Relaxed structures: Sn3SiGe5C9

Biaxial strain was applied to Sn3SiGe5C9 in the (0001) plane. Positive strain is tensile. The atoms and the rest of the lattice relaxed, so that the only stress is the imposed one.

Sn3SiGe5C9 (P31m), -2% biaxial strain in the (0001) plane, relaxed in PBEsol (VASP):
{"group": "P31m", "cell": {"a": 5.642, "c": 8.227}, "sites": [["C", "1a", 0, 0, 0.3626], ["C", "2b", "1/3", "2/3", 0.3529], ["C", "3c", 0, 0.3336, 0.985], ["C", "3c", 0, 0.6776, 0.6652], ["Ge", "2b", "1/3", "2/3", 0.5879], ["Ge", "3c", 0, 0.6681, 0.9056], ["Si", "1a", 0, 0, 0.5887], ["Sn", "3c", 0, 0.3312, 0.2499]]}

Sn3SiGe5C9 (P31m), -1% biaxial strain in the (0001) plane, relaxed in PBEsol (VASP):
{"group": "P31m", "cell": {"a": 5.699, "c": 8.201}, "sites": [["C", "1a", 0, 0, 0.3614], ["C", "2b", "1/3", "2/3", 0.352], ["C", "3c", 0, 0.3336, 0.9847], ["C", "3c", 0, 0.6779, 0.6647], ["Ge", "2b", "1/3", "2/3", 0.5883], ["Ge", "3c", 0, 0.6682, 0.9061], ["Si", "1a", 0, 0, 0.5887], ["Sn", "3c", 0, 0.3314, 0.2508]]}

Sn3SiGe5C9 (P31m), +1% biaxial strain in the (0001) plane, relaxed in PBEsol (VASP):
{"group": "P31m", "cell": {"a": 5.814, "c": 8.151}, "sites": [["C", "1a", 0, 0, 0.3593], ["C", "2b", "1/3", "2/3", 0.3503], ["C", "3c", 0, 0.3337, 0.9844], ["C", "3c", 0, 0.6784, 0.6639], ["Ge", "2b", "1/3", "2/3", 0.5887], ["Ge", "3c", 0, 0.6684, 0.9071], ["Si", "1a", 0, 0, 0.5886], ["Sn", "3c", 0, 0.3317, 0.2526]]}

Sn3SiGe5C9 (P31m), +2% biaxial strain in the (0001) plane, relaxed in PBEsol (VASP):
{"group": "P31m", "cell": {"a": 5.872, "c": 8.127}, "sites": [["C", "1a", 0, 0, 0.3583], ["C", "2b", "1/3", "2/3", 0.3495], ["C", "3c", 0, 0.3337, 0.9843], ["C", "3c", 0, 0.6787, 0.6636], ["Ge", "2b", "1/3", "2/3", 0.5889], ["Ge", "3c", 0, 0.6685, 0.9075], ["Si", "1a", 0, 0, 0.5886], ["Sn", "3c", 0, 0.3319, 0.2534]]}

Sn3SiGe5C9 (P31m), +2% biaxial strain in the (0001) plane, other dimensions held, relaxed in PBEsol (VASP):
{"group": "P31m", "cell": {"a": 5.872, "c": 8.172}, "sites": [["C", "1a", 0, 0, 0.3587], ["C", "2b", "1/3", "2/3", 0.3497], ["C", "3c", 0, 0.3336, 0.9844], ["C", "3c", 0, 0.6787, 0.6638], ["Ge", "2b", "1/3", "2/3", 0.5886], ["Ge", "3c", 0, 0.6685, 0.9073], ["Si", "1a", 0, 0, 0.5885], ["Sn", "3c", 0, 0.3318, 0.2532]]}
